Relaxed structures: Sr2HfSnO6

The Sn and Hf atoms of Sr2HfSnO6 were arranged in different patterns on the sites that they share. All patterns used one cell of 20 atoms with 4 of these sites, and the atoms and the lattice relaxed.

Sr2HfSnO6 (I4/m), relaxed in r2SCAN (VASP):
{"group": "I4/m", "cell": {"a": 5.717, "c": 8.229}, "sites": [["Hf", "2b", 0, 0, 0.5], ["O", "4e", 0, 0, 0.25], ["O", "8h", 0.201, 0.2985, 0], ["Sn", "2a", 0, 0, 0], ["Sr", "4d", 0, 0.5, 0.25]]}

Sr2HfSnO6 (P4/mcc), unstable to distortion according to a learned potential, relaxed in r2SCAN (VASP):
{"group": "P4/mcc", "cell": {"a": 5.707, "c": 8.26}, "sites": [["Hf", "2d", 0.5, 0.5, 0], ["O", "2a", 0, 0, 0.25], ["O", "2c", 0.5, 0.5, 0.25], ["O", "8m", 0.2005, 0.2987, 0], ["Sn", "2b", 0, 0, 0], ["Sr", "4f", 0, 0.5, 0.25]]}

Sr2HfSnO6 (P4/mcc), unstable to distortion according to a learned potential, relaxed in PBE (VASP):
{"group": "P4/mcc", "cell": {"a": 5.757, "c": 8.338}, "sites": [["Hf", "2d", 0.5, 0.5, 0], ["O", "2a", 0, 0, 0.25], ["O", "2c", 0.5, 0.5, 0.25], ["O", "8m", 0.199, 0.3014, 0], ["Sn", "2b", 0, 0, 0], ["Sr", "4f", 0, 0.5, 0.25]]}

Sr2HfSnO6 (P4/mbm), relaxed in r2SCAN (VASP):
{"group": "P4/mbm", "cell": {"a": 5.723, "c": 8.215}, "sites": [["Hf", "2b", 0, 0, 0.5], ["O", "4e", 0, 0, 0.2494], ["O", "4g", 0.1999, 0.3001, 0], ["O", "4h", 0.1984, 0.6984, 0.5], ["Sn", "2a", 0, 0, 0], ["Sr", "4f", 0, 0.5, 0.2487]]}
